Relaxed structures: KOsO3

In KOsO3, every Os atom was replaced by Fe or Ru. Each began in the structure of KOsO3, and the atoms and the lattice relaxed within its symmetry.

KOsO3 (Pm-3m), relaxed in r2SCAN (our DFT code):
{"group": "Pm-3m", "cell": {"a": 3.882}, "sites": [["K", "1a", 0, 0, 0], ["O", "3c", 0, 0.5, 0.5], ["Os", "1b", 0.5, 0.5, 0.5]]}

KOsO3 (Pm-3m), relaxed in PBEsol (our DFT code):
{"group": "Pm-3m", "cell": {"a": 3.87}, "sites": [["K", "1a", 0, 0, 0], ["O", "3c", 0, 0.5, 0.5], ["Os", "1b", 0.5, 0.5, 0.5]]}

KOsO3 (Pm-3m), relaxed in SG4 (VASP):
{"group": "Pm-3m", "cell": {"a": 3.888}, "sites": [["K", "1a", 0, 0, 0], ["O", "3c", 0, 0.5, 0.5], ["Os", "1b", 0.5, 0.5, 0.5]]}

KOsO3 (Pm-3m), relaxed in rev-vdW-DF2 (VASP):
{"group": "Pm-3m", "cell": {"a": 3.911}, "sites": [["K", "1a", 0, 0, 0], ["O", "3c", 0, 0.5, 0.5], ["Os", "1b", 0.5, 0.5, 0.5]]}

KOsO3 (Pm-3m), relaxed in LAK (VASP):
{"group": "Pm-3m", "cell": {"a": 3.927}, "sites": [["K", "1a", 0, 0, 0], ["O", "3c", 0, 0.5, 0.5], ["Os", "1b", 0.5, 0.5, 0.5]]}

KOsO3 (Pm-3m), relaxed in HSE06 (our DFT code):
{"group": "Pm-3m", "cell": {"a": 3.865}, "sites": [["K", "1a", 0, 0, 0], ["O", "3c", 0, 0.5, 0.5], ["Os", "1b", 0.5, 0.5, 0.5]]}

KFeO3 (Pm-3m), spin-polarized, relaxed in r2SCAN (our DFT code):
{"group": "Pm-3m", "cell": {"a": 3.808}, "sites": [["Fe", "1b", 0.5, 0.5, 0.5], ["K", "1a", 0, 0, 0], ["O", "3c", 0, 0.5, 0.5]]}

KFeO3 (Pm-3m), spin-polarized, relaxed in PBEsol (our DFT code):
{"group": "Pm-3m", "cell": {"a": 3.765}, "sites": [["Fe", "1b", 0.5, 0.5, 0.5], ["K", "1a", 0, 0, 0], ["O", "3c", 0, 0.5, 0.5]]}

KFeO3 (Pm-3m), spin-polarized, relaxed in rev-vdW-DF2 (VASP):
{"group": "Pm-3m", "cell": {"a": 3.807}, "sites": [["Fe", "1b", 0.5, 0.5, 0.5], ["K", "1a", 0, 0, 0], ["O", "3c", 0, 0.5, 0.5]]}

KFeO3 (Pm-3m), spin-polarized, relaxed in LAK (VASP):
{"group": "Pm-3m", "cell": {"a": 3.851}, "sites": [["Fe", "1b", 0.5, 0.5, 0.5], ["K", "1a", 0, 0, 0], ["O", "3c", 0, 0.5, 0.5]]}

KFeO3 (Pm-3m), spin-polarized, relaxed in HSE06 (our DFT code):
{"group": "Pm-3m", "cell": {"a": 3.827}, "sites": [["Fe", "1b", 0.5, 0.5, 0.5], ["K", "1a", 0, 0, 0], ["O", "3c", 0, 0.5, 0.5]]}

KRuO3 (Pm-3m), relaxed in SG4 (VASP):
{"group": "Pm-3m", "cell": {"a": 3.861}, "sites": [["K", "1a", 0, 0, 0], ["O", "3c", 0, 0.5, 0.5], ["Ru", "1b", 0.5, 0.5, 0.5]]}

KRuO3 (Pm-3m), relaxed in rev-vdW-DF2 (VASP):
{"group": "Pm-3m", "cell": {"a": 3.885}, "sites": [["K", "1a", 0, 0, 0], ["O", "3c", 0, 0.5, 0.5], ["Ru", "1b", 0.5, 0.5, 0.5]]}

KRuO3 (Pm-3m), relaxed in LAK (VASP):
{"group": "Pm-3m", "cell": {"a": 3.911}, "sites": [["K", "1a", 0, 0, 0], ["O", "3c", 0, 0.5, 0.5], ["Ru", "1b", 0.5, 0.5, 0.5]]}

KRuO3 (Pm-3m), relaxed in HSE06 (our DFT code):
{"group": "Pm-3m", "cell": {"a": 3.846}, "sites": [["K", "1a", 0, 0, 0], ["O", "3c", 0, 0.5, 0.5], ["Ru", "1b", 0.5, 0.5, 0.5]]}

KFeO3 (Pm-3m), held on the lattice of KOsO3, spin-polarized, relaxed in r2SCAN (our DFT code):
{"group": "Pm-3m", "cell": {"a": 3.882}, "sites": [["Fe", "1b", 0.5, 0.5, 0.5], ["K", "1a", 0, 0, 0], ["O", "3c", 0, 0.5, 0.5]]}

KFeO3 (Pm-3m), held on the lattice of KOsO3, spin-polarized, relaxed in PBEsol (our DFT code):
{"group": "Pm-3m", "cell": {"a": 3.87}, "sites": [["Fe", "1b", 0.5, 0.5, 0.5], ["K", "1a", 0, 0, 0], ["O", "3c", 0, 0.5, 0.5]]}

KFeO3 (Pm-3m), held on the lattice of KOsO3, spin-polarized, relaxed in rev-vdW-DF2 (VASP):
{"group": "Pm-3m", "cell": {"a": 3.911}, "sites": [["Fe", "1b", 0.5, 0.5, 0.5], ["K", "1a", 0, 0, 0], ["O", "3c", 0, 0.5, 0.5]]}

KFeO3 (Pm-3m), held on the lattice of KOsO3, spin-polarized, relaxed in LAK (VASP):
{"group": "Pm-3m", "cell": {"a": 3.927}, "sites": [["Fe", "1b", 0.5, 0.5, 0.5], ["K", "1a", 0, 0, 0], ["O", "3c", 0, 0.5, 0.5]]}

KFeO3 (Pm-3m), held on the lattice of KOsO3, spin-polarized, relaxed in HSE06 (our DFT code):
{"group": "Pm-3m", "cell": {"a": 3.865}, "sites": [["Fe", "1b", 0.5, 0.5, 0.5], ["K", "1a", 0, 0, 0], ["O", "3c", 0, 0.5, 0.5]]}
